Relaxed structures: Ba2ZrSnO6

In Ba2ZrSnO6, one Zr atom in 4 was replaced by V, Nb or In. All runs used one cell of 40 atoms, in which the atoms and the lattice relaxed.

V substituting for Zr in Ba2ZrSnO6 (Fm-3m), 1 in 4, spin-polarized, relaxed in PBE (VASP):
{"group": "Pm-3m", "cell": {"a": 8.362}, "sites": [["Ba", "8g", 0.246, 0.246, 0.246], ["O", "6e", 0, 0, 0.24], ["O", "6f", 0.2494, 0.5, 0.5], ["O", "12h", 0, 0.248, 0.5], ["Sn", "1b", 0.5, 0.5, 0.5], ["Sn", "3d", 0, 0, 0.5], ["V", "1a", 0, 0, 0], ["Zr", "3c", 0, 0.5, 0.5]]}

Nb substituting for Zr in Ba2ZrSnO6 (Fm-3m), 1 in 4, spin-polarized, relaxed in PBE (VASP):
{"group": "Pm-3m", "cell": {"a": 8.405}, "sites": [["Ba", "8g", 0.2495, 0.2495, 0.2495], ["Nb", "1a", 0, 0, 0], ["O", "6e", 0, 0, 0.2454], ["O", "6f", 0.2499, 0.5, 0.5], ["O", "12h", 0, 0.2492, 0.5], ["Sn", "1b", 0.5, 0.5, 0.5], ["Sn", "3d", 0, 0, 0.5], ["Zr", "3c", 0, 0.5, 0.5]]}

In substituting for Zr in Ba2ZrSnO6 (Fm-3m), 1 in 4, relaxed in PBE (VASP):
{"group": "Pm-3m", "cell": {"a": 8.44}, "sites": [["Ba", "8g", 0.2475, 0.2475, 0.2475], ["In", "1a", 0, 0, 0], ["O", "6e", 0, 0, 0.2567], ["O", "6f", 0.2505, 0.5, 0.5], ["O", "12h", 0, 0.2505, 0.5], ["Sn", "1b", 0.5, 0.5, 0.5], ["Sn", "3d", 0, 0, 0.5], ["Zr", "3c", 0, 0.5, 0.5]]}
